VZn (P4/nmm)

This crystal was built from VAu (P21/m) by replacing Au by Zn.

How was it computed?
Structure relaxed by PBEsol in the program VASP. Also run on that structure: r2SCAN (Quantum ESPRESSO) and mBEEF (VASP). Relaxed separately: the machine-learned potential MACE-MPA-0.

Computing times, on virtual CPUs of a shared AMD EPYC server
Method | k-points | One run
PBEsol (VASP) | 13×13×5 | not given
r2SCAN (Quantum ESPRESSO) | 13×13×5 | 8.3 min on 4 CPUs
mBEEF (VASP) | 13×13×5 | not given
RPA@r2SCAN (VASP) | n/a | not given
MACE-MPA-0 | n/a | under 1 s on 1 CPU
One run is the wall time to compute the 4-atom cell from scratch, at fixed geometry with those k-points, plus any analysis of its bands, orbitals and charges, which differs between methods. The RPA's time for a cell covers about twenty starts of its program, on the primitive cell and several k-meshes, which count as one run.

A machine-learned potential finds that this structure, once disturbed, distorts and gains at least 32 meV per atom. In a related crystal, the density of states at E_F and mean Fermi velocity still moved on a denser k-mesh. The Fermi velocity is from interpolated bands, which at times puts it 10 to 20% too low. mBEEF is a meta-GGA that was fitted to molecules, solids and adsorption together. The density of states is a broadened average over interpolated bands, and can be 20% or more from the value at the Fermi level itself.

Where are the atoms?
{"space_group": "P4/nmm (No. 129, origin choice 1)", "abc_angstrom": [2.533, 2.533, 8.241], "angles": [90, 90, 90], "sites": [["V", "2c", 0.5, 0, 0.1279], ["Zn", "2c", 0, 0.5, 0.3765]]}

What does the calculation predict?
Method | Formation energy (eV/atom) | Volume per atom (Å³) | Density of states at E_F (states/eV per atom) | Mean Fermi velocity (10⁵ m/s)
PBEsol | −0.007 | 13.21 | 0.81 | 2.6
MACE-MPA-0 | 0.018 | 13.43 | n/a | n/a
r2SCAN | n/a | n/a | 0.71 | 2.9
mBEEF | n/a | n/a | 0.70 | 3.0

It has no band gap in PBEsol, and the states at the Fermi level are mainly V d.

What is known of its stability?
At 0 K, MACE-MPA-0 finds almost no stiffness against one strain. The RPA's numerical error is about 5 meV per atom in a crystal with a clear gap and 15 in one without, or at times three times that, so it doesn't resolve smaller differences. In RPA@r2SCAN (VASP), at the PBEsol geometry and so with some strain energy, this crystal's formation energy from the elements is 0.001 eV/atom.